Relaxed structures: CdIn2O4

In CdIn2O4, a fraction x of the In atoms was replaced by Al. Every composition used one cell of 14 atoms with 4 of these sites, and the atoms and the lattice relaxed.

CdIn2O4 (Fd-3m), relaxed in LDA (SIESTA):
{"group": "Fd-3m", "origin": 2, "cell": {"a": 9.139}, "sites": [["Cd", "8a", 0.125, 0.125, 0.125], ["In", "16d", 0, 0, 0.5], ["O", "32e", 0.0124, 0.0124, 0.7376]]}

Cd2AlIn3O8 (R-3m), relaxed in PBE (VASP):
{"group": "R-3m", "cell": {"a": 6.506, "c": 15.507}, "sites": [["Al", "3a", 0, 0, 0], ["Cd", "6c", 0, 0, 0.3774], ["In", "9d", 0, 0.5, 0.5], ["O", "6c", 0, 0, 0.2368], ["O", "18h", 0.0526, 0.5263, 0.7454]]}

Cd2AlIn3O8 (R-3m), relaxed in LDA (SIESTA):
{"group": "R-3m", "cell": {"a": 6.375, "c": 15.214}, "sites": [["Al", "3a", 0, 0, 0], ["Cd", "6c", 0, 0, 0.3777], ["In", "9d", 0, 0.5, 0.5], ["O", "6c", 0, 0, 0.2376], ["O", "18h", 0.0508, 0.5254, 0.745]]}

CdAl2O4 (Fd-3m), relaxed in LDA (SIESTA):
{"group": "Fd-3m", "origin": 2, "cell": {"a": 8.325}, "sites": [["Al", "16d", 0, 0, 0.5], ["Cd", "8a", 0.125, 0.125, 0.125], ["O", "32e", 0.02, 0.02, 0.73]]}
